Relaxed structures: NbTi3O8

One point defect at a time was put into NbTi3O8: O vacancy (site 5 of 6); O vacancy (site 6 of 6). The perfect cell has 24 atoms. Its lattice was held, and the atoms relaxed.

A neutral O vacancy (site 5 of 6) in NbTi3O8 (Pmm2), 24-atom cell, relaxed in r2SCAN (VASP):
{"group": "Fmm2", "cell": {"a": 7.716, "b": 12.15, "c": 17.894}, "sites": [["Nb", "8b", 0.25, 0.25, 0.3192], ["O", "4a", 0, 0, 0.4568], ["O", "8b", 0.25, 0.25, 0.2071], ["O", "8c", 0, 0.1246, 0.6229], ["O", "8c", 0, 0.1322, 0.1196], ["O", "8c", 0, 0.236, 0.2917], ["O", "8d", 0.2434, 0, 0.0428], ["O", "16e", 0.2308, 0.1257, 0.879], ["Ti", "4a", 0, 0, 0.0688], ["Ti", "4a", 0, 0, 0.5656], ["Ti", "8c", 0, 0.2496, 0.6774], ["Ti", "8d", 0.2496, 0, 0.9371]]}

A neutral O vacancy (site 5 of 6) in NbTi3O8 (Pmm2), 24-atom cell, relaxed in PBEsol (Quantum ESPRESSO):
{"group": "Fmm2", "cell": {"a": 7.7, "b": 12.119, "c": 17.788}, "sites": [["Nb", "8b", 0.25, 0.25, 0.3191], ["O", "4a", 0, 0, 0.4558], ["O", "8b", 0.25, 0.25, 0.2068], ["O", "8c", 0, 0.1252, 0.6218], ["O", "8c", 0, 0.1316, 0.1203], ["O", "8c", 0, 0.2361, 0.2919], ["O", "8d", 0.2426, 0, 0.0432], ["O", "16e", 0.2306, 0.1256, 0.8794], ["Ti", "4a", 0, 0, 0.0694], ["Ti", "4a", 0, 0, 0.5647], ["Ti", "8c", 0, 0.2492, 0.6774], ["Ti", "8d", 0.2491, 0, 0.4371]]}

A neutral O vacancy (site 6 of 6) in NbTi3O8 (Pmm2), 24-atom cell, relaxed in r2SCAN (VASP):
{"group": "Fmm2", "cell": {"a": 7.716, "b": 12.15, "c": 17.894}, "sites": [["Nb", "8c", 0, 0.2497, 0.0683], ["O", "4a", 0, 0, 0.2957], ["O", "8b", 0.25, 0.25, 0.0403], ["O", "8c", 0, 0.1235, 0.127], ["O", "8c", 0, 0.1312, 0.6312], ["O", "8c", 0, 0.2394, 0.4558], ["O", "8d", 0.2426, 0, 0.7099], ["O", "16e", 0.2302, 0.1268, 0.871], ["Ti", "4a", 0, 0, 0.1882], ["Ti", "4a", 0, 0, 0.6857], ["Ti", "8b", 0.25, 0.25, 0.4264], ["Ti", "8d", 0.2493, 0, 0.3169]]}

A neutral O vacancy (site 6 of 6) in NbTi3O8 (Pmm2), 24-atom cell, relaxed in PBEsol (Quantum ESPRESSO):
{"group": "Fmm2", "cell": {"a": 7.7, "b": 12.119, "c": 17.788}, "sites": [["Nb", "8c", 0, 0.2492, 0.0681], ["O", "4a", 0, 0, 0.2968], ["O", "8b", 0.25, 0.25, 0.0405], ["O", "8c", 0, 0.1239, 0.1283], ["O", "8c", 0, 0.1302, 0.6305], ["O", "8c", 0, 0.2398, 0.4554], ["O", "8d", 0.2422, 0, 0.7095], ["O", "16e", 0.2302, 0.127, 0.8706], ["Ti", "4a", 0, 0, 0.1893], ["Ti", "4a", 0, 0, 0.6852], ["Ti", "8b", 0.25, 0.25, 0.4264], ["Ti", "8d", 0.2482, 0, 0.3169]]}
